Relaxed structures: ZnO

In ZnO, one O atom in 18 was replaced by P, Cl or As. All runs used one cell of 36 atoms, in which the atoms and the lattice relaxed.

P substituting for O in ZnO (P63mc), 1 in 18, spin-polarized, relaxed in PBEsol (VASP):
{"group": "R3m", "cell": {"a": 9.779, "c": 15.946}, "sites": [["O", "3a", 0, 0, 0.3473], ["O", "3a", 0, 0, 0.6775], ["O", "9b", 0.2189, 0.4378, 0.855], ["O", "9b", 0.2198, 0.4396, 0.5077], ["O", "9b", 0.2218, 0.4436, 0.1802], ["O", "18c", 0.0033, 0.3341, 0.3476], ["P", "3a", 0, 0, 0.0139], ["Zn", "3a", 0, 0, 0.2205], ["Zn", "3a", 0, 0, 0.5514], ["Zn", "3a", 0, 0, 0.8745], ["Zn", "9b", 0.2099, 0.4198, 0.7317], ["Zn", "9b", 0.2216, 0.1108, 0.7179], ["Zn", "9b", 0.2221, 0.4441, 0.0543], ["Zn", "18c", 0.0006, 0.3386, 0.2232]]}

Cl substituting for O in ZnO (P63mc), 1 in 18, relaxed in PBEsol (VASP):
{"group": "R3m", "cell": {"a": 9.815, "c": 15.924}, "sites": [["Cl", "3a", 0, 0, 0.0124], ["O", "3a", 0, 0, 0.3479], ["O", "3a", 0, 0, 0.6819], ["O", "9b", 0.22, 0.44, 0.5108], ["O", "9b", 0.2211, 0.4422, 0.8517], ["O", "9b", 0.2221, 0.111, 0.5149], ["O", "18c", 0.0001, 0.3312, 0.3474], ["Zn", "3a", 0, 0, 0.2228], ["Zn", "3a", 0, 0, 0.5549], ["Zn", "3a", 0, 0, 0.861], ["Zn", "9b", 0.2023, 0.4046, 0.7315], ["Zn", "9b", 0.2201, 0.11, 0.3896], ["Zn", "9b", 0.2205, 0.441, 0.3848], ["Zn", "18c", 0.0012, 0.3316, 0.5559]]}

As substituting for O in ZnO (P63mc), 1 in 18, spin-polarized, relaxed in PBEsol (VASP):
{"group": "R3m", "cell": {"a": 9.798, "c": 15.996}, "sites": [["As", "3a", 0, 0, 0.0126], ["O", "3a", 0, 0, 0.3475], ["O", "3a", 0, 0, 0.6775], ["O", "9b", 0.2185, 0.437, 0.8563], ["O", "9b", 0.219, 0.4381, 0.5065], ["O", "9b", 0.2218, 0.4436, 0.1803], ["O", "18c", 0.0033, 0.3339, 0.3475], ["Zn", "3a", 0, 0, 0.2207], ["Zn", "3a", 0, 0, 0.5512], ["Zn", "3a", 0, 0, 0.8688], ["Zn", "9b", 0.2063, 0.4127, 0.7341], ["Zn", "9b", 0.2221, 0.4442, 0.0545], ["Zn", "9b", 0.2221, 0.4443, 0.3836], ["Zn", "18c", 0.0008, 0.3393, 0.2235]]}
